Relaxed structures: Rb2LaBiTe4

In Rb2LaBiTe4, a fraction x of the Te atoms was replaced by S. Every composition used one cell of 8 atoms with 4 of these sites, and the atoms and the lattice relaxed.

Rb2LaBiTe4 (P2/m), relaxed in vdW-DF3-opt1 (Quantum ESPRESSO):
{"group": "P2/m", "cell": {"a": 7.995, "b": 4.613, "c": 8.783, "beta": 107.69}, "sites": [["Bi", "1g", 0.5, 0, 0.5], ["La", "1f", 0, 0.5, 0.5], ["Rb", "1a", 0, 0, 0], ["Rb", "1e", 0.5, 0.5, 0], ["Te", "2m", 0.241, 0, 0.7104], ["Te", "2n", 0.2684, 0.5, 0.2918]]}

Rb2LaBiTe4 (P2/m), relaxed in BLYP (VASP):
{"group": "P2/m", "cell": {"a": 8.344, "b": 4.822, "c": 9.15, "beta": 107.77}, "sites": [["Bi", "1g", 0.5, 0, 0.5], ["La", "1f", 0, 0.5, 0.5], ["Rb", "1a", 0, 0, 0], ["Rb", "1e", 0.5, 0.5, 0], ["Te", "2m", 0.2371, 0, 0.7044], ["Te", "2n", 0.2685, 0.5, 0.297]]}

Rb2LaBiTe4 (P2/m), relaxed in r2SCAN+SOC (our DFT code):
{"group": "P2/m", "cell": {"a": 8.125, "b": 4.684, "c": 8.939, "beta": 107.63}, "sites": [["Bi", "1g", 0.5, 0, 0.5], ["La", "1f", 0, 0.5, 0.5], ["Rb", "1a", 0, 0, 0], ["Rb", "1e", 0.5, 0.5, 0], ["Te", "2m", 0.2402, 0, 0.7074], ["Te", "2n", 0.2695, 0.5, 0.2948]]}

Rb2LaBiTe4 (P2/m), relaxed in HSE06 (VASP):
{"group": "P2/m", "cell": {"a": 8.083, "b": 4.66, "c": 8.945, "beta": 107.51}, "sites": [["Bi", "1g", 0.5, 0, 0.5], ["La", "1f", 0, 0.5, 0.5], ["Rb", "1a", 0, 0, 0], ["Rb", "1e", 0.5, 0.5, 0], ["Te", "2m", 0.2414, 0, 0.7054], ["Te", "2n", 0.2723, 0.5, 0.2978]]}

Rb2LaBiTe4 (P2/m), relaxed in CAM-B3LYP (our DFT code):
{"group": "P2/m", "cell": {"a": 8.145, "b": 4.7, "c": 8.971, "beta": 107.63}, "sites": [["Bi", "1g", 0.5, 0, 0.5], ["La", "1f", 0, 0.5, 0.5], ["Rb", "1a", 0, 0, 0], ["Rb", "1e", 0.5, 0.5, 0], ["Te", "2m", 0.2416, 0, 0.706], ["Te", "2n", 0.2723, 0.5, 0.2973]]}

Rb2LaBiTe4 (P2/m), relaxed in LDA (CP2K):
{"group": "P2/m", "cell": {"a": 7.94, "b": 4.576, "c": 8.701, "beta": 107.71}, "sites": [["Bi", "1g", 0.5, 0, 0.5], ["La", "1f", 0, 0.5, 0.5], ["Rb", "1a", 0, 0, 0], ["Rb", "1e", 0.5, 0.5, 0], ["Te", "2m", 0.2418, 0, 0.7114], ["Te", "2n", 0.2684, 0.5, 0.2909]]}

Rb2LaBiTe3S (Pm), relaxed in PBEsol (our DFT code):
{"group": "Pm", "cell": {"a": 7.862, "b": 4.476, "c": 8.679, "beta": 107.85}, "sites": [["Bi", "1a", 0.5045, 0, 0.4966], ["La", "1b", 0.0271, 0.5, 0.5284], ["Rb", "1a", 0.0049, 0, 0.9971], ["Rb", "1b", 0.4797, 0.5, 0.9824], ["S", "1a", 0.2237, 0, 0.6916], ["Te", "1a", 0.7607, 0, 0.2988], ["Te", "1b", 0.2664, 0.5, 0.2894], ["Te", "1b", 0.733, 0.5, 0.7157]]}

Rb2LaBiTe3S (Pm), relaxed in HSE06 (VASP):
{"group": "Pm", "cell": {"a": 8.026, "b": 4.508, "c": 8.802, "beta": 107.86}, "sites": [["Bi", "1a", 0.5142, 0, 0.4897], ["La", "1b", 0.0298, 0.5, 0.5329], ["Rb", "1a", 0.0054, 0, 0.9961], ["Rb", "1b", 0.4771, 0.5, 0.9795], ["S", "1a", 0.2119, 0, 0.6979], ["Te", "1a", 0.7604, 0, 0.2986], ["Te", "1b", 0.2701, 0.5, 0.2936], ["Te", "1b", 0.7313, 0.5, 0.7116]]}

Rb2LaBiTe3S (Pm), relaxed in CAM-B3LYP (our DFT code):
{"group": "Pm", "cell": {"a": 8.175, "b": 4.539, "c": 8.829, "beta": 108.22}, "sites": [["Bi", "1a", 0.5228, 0, 0.4841], ["La", "1b", 0.031, 0.5, 0.5358], ["Rb", "1a", 0.0055, 0, 0.9972], ["Rb", "1b", 0.4738, 0.5, 0.9757], ["S", "1a", 0.2023, 0, 0.7054], ["Te", "1a", 0.7602, 0, 0.2955], ["Te", "1b", 0.272, 0.5, 0.2955], ["Te", "1b", 0.7324, 0.5, 0.7109]]}

Rb2LaBiTe3S (Pm), relaxed in LDA (CP2K):
{"group": "Pm", "cell": {"a": 7.807, "b": 4.445, "c": 8.559, "beta": 107.94}, "sites": [["Bi", "1a", 0.5056, 0, 0.4953], ["La", "1b", 0.0269, 0.5, 0.5296], ["Rb", "1a", 0.0071, 0, 0.9955], ["Rb", "1b", 0.478, 0.5, 0.9816], ["S", "1a", 0.2239, 0, 0.6978], ["Te", "1a", 0.7606, 0, 0.2945], ["Te", "1b", 0.2642, 0.5, 0.2868], ["Te", "1b", 0.7337, 0.5, 0.719]]}

Rb2LaBiTe2S2 (P2/m), relaxed in PBEsol (our DFT code):
{"group": "P2/m", "cell": {"a": 7.66, "b": 4.396, "c": 8.612, "beta": 108.43}, "sites": [["Bi", "1g", 0.5, 0, 0.5], ["La", "1f", 0, 0.5, 0.5], ["Rb", "1a", 0, 0, 0], ["Rb", "1e", 0.5, 0.5, 0], ["S", "2m", 0.2319, 0, 0.6745], ["Te", "2n", 0.2652, 0.5, 0.2796]]}

Rb2LaBiTe2S2 (P2/m), relaxed in vdW-DF3-opt1 (Quantum ESPRESSO):
{"group": "P2/m", "cell": {"a": 7.66, "b": 4.402, "c": 8.574, "beta": 108.41}, "sites": [["Bi", "1g", 0.5, 0, 0.5], ["La", "1f", 0, 0.5, 0.5], ["Rb", "1a", 0, 0, 0], ["Rb", "1e", 0.5, 0.5, 0], ["S", "2m", 0.2323, 0, 0.6802], ["Te", "2n", 0.2644, 0.5, 0.2784]]}

Rb2LaBiTe2S2 (P2/m), relaxed in BLYP (VASP):
{"group": "P2/m", "cell": {"a": 7.966, "b": 4.559, "c": 8.914, "beta": 108.27}, "sites": [["Bi", "1g", 0.5, 0, 0.5], ["La", "1f", 0, 0.5, 0.5], ["Rb", "1a", 0, 0, 0], ["Rb", "1e", 0.5, 0.5, 0], ["S", "2m", 0.2271, 0, 0.6715], ["Te", "2n", 0.2655, 0.5, 0.2808]]}

Rb2LaBiTe2S2 (P2/m), relaxed in r2SCAN+SOC (our DFT code):
{"group": "P2/m", "cell": {"a": 7.771, "b": 4.446, "c": 8.719, "beta": 108.34}, "sites": [["Bi", "1g", 0.5, 0, 0.5], ["La", "1f", 0, 0.5, 0.5], ["Rb", "1a", 0, 0, 0], ["Rb", "1e", 0.5, 0.5, 0], ["S", "2m", 0.2308, 0, 0.6761], ["Te", "2n", 0.266, 0.5, 0.2805]]}

Rb2LaBiTe2S2 (P2/m), relaxed in HSE06 (VASP):
{"group": "P2/m", "cell": {"a": 7.73, "b": 4.432, "c": 8.729, "beta": 108.33}, "sites": [["Bi", "1g", 0.5, 0, 0.5], ["La", "1f", 0, 0.5, 0.5], ["Rb", "1a", 0, 0, 0], ["Rb", "1e", 0.5, 0.5, 0], ["S", "2m", 0.2327, 0, 0.6724], ["Te", "2n", 0.2675, 0.5, 0.2818]]}

Rb2LaBiTe2S2 (P2/m), relaxed in CAM-B3LYP (our DFT code):
{"group": "P2/m", "cell": {"a": 7.788, "b": 4.468, "c": 8.753, "beta": 108.43}, "sites": [["Bi", "1g", 0.5, 0, 0.5], ["La", "1f", 0, 0.5, 0.5], ["Rb", "1a", 0, 0, 0], ["Rb", "1e", 0.5, 0.5, 0], ["S", "2m", 0.2331, 0, 0.6732], ["Te", "2n", 0.2676, 0.5, 0.2814]]}

Rb2LaBiTe2S2 (P2/m), relaxed in LDA (CP2K):
{"group": "P2/m", "cell": {"a": 7.606, "b": 4.368, "c": 8.479, "beta": 108.56}, "sites": [["Bi", "1g", 0.5, 0, 0.5], ["La", "1f", 0, 0.5, 0.5], ["Rb", "1a", 0, 0, 0], ["Rb", "1e", 0.5, 0.5, 0], ["S", "2m", 0.2329, 0, 0.6804], ["Te", "2n", 0.2638, 0.5, 0.2772]]}

Rb2LaBiTeS3 (Pm), relaxed in PBEsol (our DFT code):
{"group": "Pm", "cell": {"a": 7.465, "b": 4.3, "c": 8.232, "beta": 108.3}, "sites": [["Bi", "1a", 0.5138, 0, 0.5078], ["La", "1b", 0.9953, 0.5, 0.5179], ["Rb", "1a", 0.9776, 0, 0.9793], ["Rb", "1b", 0.5126, 0.5, 0.9894], ["S", "1a", 0.2341, 0, 0.6993], ["S", "1a", 0.7663, 0, 0.3197], ["S", "1b", 0.7347, 0.5, 0.7056], ["Te", "1b", 0.2657, 0.5, 0.2809]]}

Rb2LaBiTeS3 (Pm), relaxed in HSE06 (VASP):
{"group": "Pm", "cell": {"a": 7.566, "b": 4.336, "c": 8.357, "beta": 108.26}, "sites": [["Bi", "1a", 0.5198, 0, 0.5032], ["La", "1b", 0.998, 0.5, 0.5221], ["Rb", "1a", 0.9795, 0, 0.9793], ["Rb", "1b", 0.5083, 0.5, 0.9854], ["S", "1a", 0.228, 0, 0.7002], ["S", "1a", 0.7625, 0, 0.3225], ["S", "1b", 0.7347, 0.5, 0.7026], ["Te", "1b", 0.2694, 0.5, 0.2847]]}

Rb2LaBiTeS3 (Pm), relaxed in CAM-B3LYP (our DFT code):
{"group": "Pm", "cell": {"a": 7.685, "b": 4.369, "c": 8.385, "beta": 108.43}, "sites": [["Bi", "1a", 0.5277, 0, 0.4956], ["La", "1b", 0.0023, 0.5, 0.5278], ["Rb", "1a", 0.9773, 0, 0.9814], ["Rb", "1b", 0.5038, 0.5, 0.9801], ["S", "1a", 0.219, 0, 0.7071], ["S", "1a", 0.7608, 0, 0.3205], ["S", "1b", 0.7369, 0.5, 0.7018], ["Te", "1b", 0.2722, 0.5, 0.2858]]}

Rb2LaBiTeS3 (Pm), relaxed in LDA (CP2K):
{"group": "Pm", "cell": {"a": 7.414, "b": 4.273, "c": 8.109, "beta": 108.39}, "sites": [["Bi", "1a", 0.5128, 0, 0.5067], ["La", "1b", 0.9963, 0.5, 0.5185], ["Rb", "1a", 0.9736, 0, 0.9804], ["Rb", "1b", 0.5145, 0.5, 0.9902], ["S", "1a", 0.236, 0, 0.704], ["S", "1a", 0.7669, 0, 0.3148], ["S", "1b", 0.7356, 0.5, 0.7081], ["Te", "1b", 0.2643, 0.5, 0.2774]]}

Rb2LaBiS4 (P2/m), relaxed in vdW-DF3-opt1 (Quantum ESPRESSO):
{"group": "P2/m", "cell": {"a": 7.273, "b": 4.209, "c": 7.95, "beta": 107.78}, "sites": [["Bi", "1g", 0.5, 0, 0.5], ["La", "1f", 0, 0.5, 0.5], ["Rb", "1a", 0, 0, 0], ["Rb", "1e", 0.5, 0.5, 0], ["S", "2m", 0.2373, 0, 0.7037], ["S", "2n", 0.2679, 0.5, 0.2958]]}

Rb2LaBiS4 (P2/m), relaxed in r2SCAN+SOC (our DFT code):
{"group": "P2/m", "cell": {"a": 7.343, "b": 4.25, "c": 8.058, "beta": 107.71}, "sites": [["Bi", "1g", 0.5, 0, 0.5], ["La", "1f", 0, 0.5, 0.5], ["Rb", "1a", 0, 0, 0], ["Rb", "1e", 0.5, 0.5, 0], ["S", "2m", 0.2367, 0, 0.7008], ["S", "2n", 0.2692, 0.5, 0.2989]]}

Rb2LaBiS4 (P2/m), relaxed in CAM-B3LYP (our DFT code):
{"group": "P2/m", "cell": {"a": 7.369, "b": 4.263, "c": 8.083, "beta": 107.7}, "sites": [["Bi", "1g", 0.5, 0, 0.5], ["La", "1f", 0, 0.5, 0.5], ["Rb", "1a", 0, 0, 0], ["Rb", "1e", 0.5, 0.5, 0], ["S", "2m", 0.2379, 0, 0.6998], ["S", "2n", 0.2714, 0.5, 0.3009]]}

Rb2LaBiS4 (P2/m), relaxed in LDA (CP2K):
{"group": "P2/m", "cell": {"a": 7.216, "b": 4.174, "c": 7.846, "beta": 107.87}, "sites": [["Bi", "1g", 0.5, 0, 0.5], ["La", "1f", 0, 0.5, 0.5], ["Rb", "1a", 0, 0, 0], ["Rb", "1e", 0.5, 0.5, 0], ["S", "2m", 0.2375, 0, 0.7045], ["S", "2n", 0.2675, 0.5, 0.2948]]}
